Relaxed structures: VTe4

In a sheet of VTe4, one V atom in 4 was replaced by Mn or Sn. All runs used one cell of 20 atoms, in which the atoms and the in-plane lattice relaxed.

A sheet of VTe4, spin-polarized, relaxed in r2SCAN:
20
Lattice="-6.2997 6.2997 0 -6.2997 -6.2997 0 0 0 16.3098" pbc="T T F"
Te -7.313 -4.163 6.496
Te -5.287 -2.137 6.496
Te -8.437 -1.013 6.496
Te -2.137 -1.013 6.496
Te -10.462 1.013 6.496
Te -4.163 1.013 6.496
Te -7.313 2.137 6.496
Te -5.287 4.163 6.496
V -3.15 -3.15 8.155
V -6.3 0 8.155
V 0 0 8.155
V -3.15 3.15 8.155
Te -5.287 -4.163 9.813
Te -7.313 -2.137 9.813
Te -10.462 -1.013 9.813
Te -4.163 -1.013 9.813
Te -8.437 1.013 9.813
Te -2.137 1.013 9.813
Te -5.287 2.137 9.813
Te -7.313 4.163 9.813

A sheet of VTe4, spin-polarized, relaxed in PBEsol:
20
Lattice="-6.2176 6.2176 0 -6.2176 -6.2176 0 0 0 16.3098" pbc="T T F"
Te -7.239 -4.13 6.563
Te -5.196 -2.087 6.563
Te -8.305 -1.021 6.563
Te -2.087 -1.021 6.563
Te -10.348 1.021 6.563
Te -4.13 1.021 6.563
Te -7.239 2.087 6.563
Te -5.196 4.13 6.563
V -3.109 -3.109 8.155
V -6.218 0 8.155
V 0 0 8.155
V -3.109 3.109 8.155
Te -5.196 -4.13 9.747
Te -7.239 -2.087 9.747
Te -10.348 -1.021 9.747
Te -4.13 -1.021 9.747
Te -8.305 1.021 9.747
Te -2.087 1.021 9.747
Te -5.196 2.087 9.747
Te -7.239 4.13 9.747

Mn substituting for V in a sheet of VTe4, 1 in 4, spin-polarized, relaxed in r2SCAN:
20
Lattice="-6.3079 6.3079 0 -6.3079 -6.3079 0 0 0 16.3098" pbc="T T F"
Te -7.382 -4.096 6.431
Te -2.212 -1.074 6.431
Te -10.404 1.074 6.431
Te -5.233 4.096 6.431
Te -5.274 -2.145 6.489
Te -8.453 -1.034 6.489
Te -4.163 1.034 6.489
Te -7.342 2.145 6.489
V -3.154 -3.154 8.155
V -6.308 0 8.155
Mn 0 0 8.155
V -3.154 3.154 8.155
Te -7.342 -2.145 9.821
Te -4.163 -1.034 9.821
Te -8.453 1.034 9.821
Te -5.274 2.145 9.821
Te -5.233 -4.096 9.878
Te -10.404 -1.074 9.878
Te -2.212 1.074 9.878
Te -7.382 4.096 9.878

Mn substituting for V in a sheet of VTe4, 1 in 4, spin-polarized, relaxed in PBEsol:
20
Lattice="-6.1817 6.1817 0 -6.1817 -6.1817 0 0 0 16.3098" pbc="T T F"
Te -7.174 -4.168 6.604
Te -5.151 -2.06 6.569
Te -8.242 -1.031 6.569
Te -2.014 -0.992 6.604
Te -10.35 0.992 6.604
Te -4.122 1.031 6.569
Te -7.213 2.06 6.569
Te -5.19 4.168 6.604
V -3.091 -3.091 8.155
V -6.182 0 8.155
Mn 0 0 8.155
V -3.091 3.091 8.155
Te -5.19 -4.168 9.705
Te -7.213 -2.06 9.741
Te -10.35 -0.992 9.705
Te -4.122 -1.031 9.741
Te -8.242 1.031 9.741
Te -2.014 0.992 9.705
Te -5.151 2.06 9.741
Te -7.174 4.168 9.705

Sn substituting for V in a sheet of VTe4, 1 in 4, spin-polarized, relaxed in r2SCAN:
20
Lattice="-6.3873 6.3873 0 -6.3873 -6.3873 0 0 0 16.3098" pbc="T T F"
Te -7.575 -4.021 6.371
Te -2.366 -1.188 6.371
Te -10.408 1.188 6.371
Te -5.199 4.021 6.371
Te -5.352 -2.176 6.473
Te -8.564 -1.036 6.473
Te -4.211 1.036 6.473
Te -7.423 2.176 6.473
V -3.194 -3.194 8.155
V -6.387 0 8.155
Sn 0 0 8.155
V -3.194 3.194 8.155
Te -7.423 -2.176 9.837
Te -4.211 -1.036 9.837
Te -8.564 1.036 9.837
Te -5.352 2.176 9.837
Te -5.199 -4.021 9.939
Te -10.408 -1.188 9.939
Te -2.366 1.188 9.939
Te -7.575 4.021 9.939

Sn substituting for V in a sheet of VTe4, 1 in 4, spin-polarized, relaxed in PBEsol:
20
Lattice="-6.3149 6.3149 0 -6.3149 -6.3149 0 0 0 16.3098" pbc="T T F"
Te -7.538 -3.979 6.419
Te -2.336 -1.223 6.419
Te -10.294 1.223 6.419
Te -5.092 3.979 6.419
Te -5.284 -2.121 6.573
Te -8.436 -1.031 6.573
Te -4.194 1.031 6.573
Te -7.346 2.121 6.573
V -3.157 -3.157 8.155
V -6.315 0 8.155
Sn 0 0 8.155
V -3.157 3.157 8.155
Te -7.346 -2.121 9.736
Te -4.194 -1.031 9.736
Te -8.436 1.031 9.736
Te -5.284 2.121 9.736
Te -5.092 -3.979 9.891
Te -10.294 -1.223 9.891
Te -2.336 1.223 9.891
Te -7.538 3.979 9.891
